Relaxed structures: K2HgAs

Films of K2HgAs with (10-10) faces were cut to different thicknesses. Each has the bulk's composition, and bare surfaces. Indices refer to the conventional cell of the ordered crystal (P63/mmc). The in-plane lattice was held at the bulk's, and all atoms relaxed.

K2HgAs (P63/mmc), relaxed in PBEsol (GPAW):
{"group": "P6_3/mmc", "cell": {"a": 5.18, "c": 10.511}, "sites": [["As", "2d", "1/3", "2/3", 0.75], ["Hg", "2b", 0, 0, 0.25], ["K", "4f", "1/3", "2/3", 0.0849]]}

The (10-10) surface of K2HgAs (P63/mmc), 4.5 Å film, relaxed in PBEsol (GPAW):
8
Lattice="5.1796 0 0 0 10.5116 0 0 0 15.9981" pbc="T T F"
K 0 0.008 6.174
K 0 5.248 6.174
As 0 2.628 8.01
Hg 2.59 2.628 8.015
As 0 7.884 7.988
Hg 2.59 7.884 7.983
K 0 5.263 9.824
K 0 10.504 9.824

The (10-10) surface of K2HgAs (P63/mmc), 9.0 Å film, relaxed in PBEsol (GPAW):
16
Lattice="5.1796 0 0 0 10.5116 0 0 0 20.4952" pbc="T T F"
K 0 0.062 6.4
K 0 5.193 6.4
Hg 2.59 2.628 6.502
As 0 7.884 8.217
As 0 2.628 8.413
Hg 2.59 7.884 9.3
K 2.59 0.827 9.438
K 2.59 4.429 9.438
K 0 6.083 11.057
K 0 9.684 11.057
Hg 0 2.628 11.195
As 2.59 7.884 12.082
As 2.59 2.628 12.278
Hg 0 7.884 13.993
K 2.59 5.318 14.095
K 2.59 10.449 14.095

The (10-10) surface of K2HgAs (P63/mmc), 13.5 Å film, relaxed in PBEsol (GPAW):
24
Lattice="5.1796 0 0 0 10.5116 0 0 0 24.9924" pbc="T T F"
K 0 0.588 6.401
K 0 4.668 6.401
As 0 7.884 6.862
Hg 2.59 7.884 7.511
Hg 2.59 2.628 7.634
As 0 2.628 9.423
K 0 6.229 9.703
K 0 9.539 9.703
K 2.59 0.884 10.808
K 2.59 4.372 10.808
As 2.59 7.884 11.414
Hg 0 2.628 12.257
Hg 0 7.884 12.735
As 2.59 2.628 13.579
K 2.59 6.139 14.184
K 2.59 9.628 14.184
K 0 0.973 15.289
K 0 4.283 15.289
As 0 7.884 15.57
Hg 2.59 7.884 17.358
Hg 2.59 2.628 17.482
As 0 2.628 18.131
K 0 5.844 18.591
K 0 9.924 18.591
